Relaxed structures: GaAlO3

Films of GaAlO3 with (100) faces were cut to different thicknesses. Each has the bulk's composition, and bare surfaces. Indices refer to the conventional cell of the ordered crystal (Pmn21). The in-plane lattice was held at the bulk's, and all atoms relaxed.

The (100) surface of GaAlO3 (Pmn21), 6.1 Å film, relaxed in PBEsol (Quantum ESPRESSO):
20
Lattice="9.86 0 0 0 4.7024 0 0 0 17.5907" pbc="T T F"
O 2.003 0.21 6.064
Ga 3.366 3.833 6.348
O 5.086 4.087 6.298
O 7.249 2.24 7.081
Al 1.777 1.078 7.542
O 2.861 2.501 7.528
Al 6.201 3.549 7.503
Ga 8.233 1.454 8.324
O 0.259 1.403 8.461
O 7.335 4.515 8.591
O 2.405 0.187 9
O 5.189 3.299 9.13
Ga 3.303 3.248 9.267
Al 6.707 3.625 10.048
Al 1.271 1.153 10.088
O 7.791 2.202 10.062
O 2.319 2.462 10.509
Ga 8.296 0.869 11.242
O 0.156 0.615 11.292
O 6.933 4.493 11.527

The (100) surface of GaAlO3 (Pmn21), 7.7 Å film, relaxed in PBEsol (Quantum ESPRESSO):
25
Lattice="9.86 0 0 0 4.7024 0 0 0 19.1209" pbc="T T F"
O 4.967 3.482 5.967
O 2.565 0.617 6.541
O 7.321 1.827 6.471
Ga 3.384 3.788 6.624
Al 6.484 3.276 6.679
O 0.052 1.099 7.943
Ga 8.17 1.173 7.924
Al 1.737 1.213 7.959
O 2.512 2.862 7.987
O 7.182 4.199 8.012
O 2.383 0.591 9.56
O 7.479 1.89 9.56
O 4.947 3.444 9.56
Al 6.66 3.48 9.56
Ga 3.176 3.598 9.56
O 2.512 2.862 11.134
O 7.182 4.199 11.109
O 0.052 1.099 11.178
Al 1.737 1.213 11.162
Ga 8.17 1.173 11.197
Al 6.484 3.276 12.442
Ga 3.384 3.788 12.496
O 2.565 0.617 12.58
O 7.321 1.827 12.65
O 4.967 3.482 13.154

The (100) surface of GaAlO3 (Pmn21), 9.2 Å film, relaxed in PBEsol (Quantum ESPRESSO):
30
Lattice="9.86 0 0 0 4.7024 0 0 0 20.6512" pbc="T T F"
O 4.963 4.085 6.249
O 1.896 0.164 6.26
Ga 3.26 3.785 6.406
O 7.179 2.322 6.979
Al 6.175 3.647 7.405
Al 1.652 1.051 7.734
O 2.831 2.442 7.658
Ga 8.205 1.547 8.202
O 0.128 1.45 8.405
O 7.287 4.632 8.474
O 5.22 3.446 9.062
O 2.361 0.139 9.186
Ga 3.41 3.256 9.244
O 7.704 2.299 9.947
Al 6.749 3.796 9.955
Al 1.819 0.907 10.697
O 2.774 2.404 10.704
Ga 8.34 1.446 11.407
O 7.291 4.564 11.465
O 0.29 1.257 11.589
O 2.357 0.07 12.177
O 5.058 3.252 12.246
Ga 3.275 3.156 12.449
Al 6.582 3.651 12.917
O 7.761 2.261 12.994
Al 1.245 1.055 13.247
O 2.249 2.38 13.673
Ga 8.19 0.917 14.245
O 0.033 0.617 14.403
O 6.826 4.538 14.391

The (100) surface of GaAlO3 (Pmn21), 10.7 Å film, relaxed in PBEsol (Quantum ESPRESSO):
35
Lattice="9.86 0 0 0 4.7024 0 0 0 22.1814" pbc="T T F"
O 4.926 3.742 5.952
O 2.125 0.162 6.52
O 7.201 2.047 6.543
Ga 3.32 3.611 6.61
Al 6.359 3.487 6.826
Ga 8.174 1.389 7.891
Al 1.676 0.997 7.967
O 2.775 2.444 7.966
O 7.279 4.409 8.032
O 0.048 1.419 8.073
O 5.053 3.553 9.15
O 2.315 0.215 9.54
Ga 3.319 3.325 9.509
O 7.52 2.11 9.574
Al 6.722 3.689 9.562
Al 1.78 0.959 11.091
O 0.114 1.144 11.091
Ga 8.252 1.358 11.091
O 2.806 2.475 11.091
O 7.187 4.449 11.091
O 2.315 0.215 12.642
O 7.52 2.11 12.608
Al 6.722 3.689 12.619
Ga 3.319 3.325 12.673
O 5.053 3.553 13.031
O 0.048 1.419 14.109
O 7.279 4.409 14.15
Al 1.676 0.997 14.215
O 2.775 2.444 14.216
Ga 8.174 1.389 14.291
Al 6.359 3.487 15.356
O 7.201 2.047 15.638
Ga 3.32 3.611 15.572
O 2.125 0.162 15.661
O 4.926 3.742 16.229
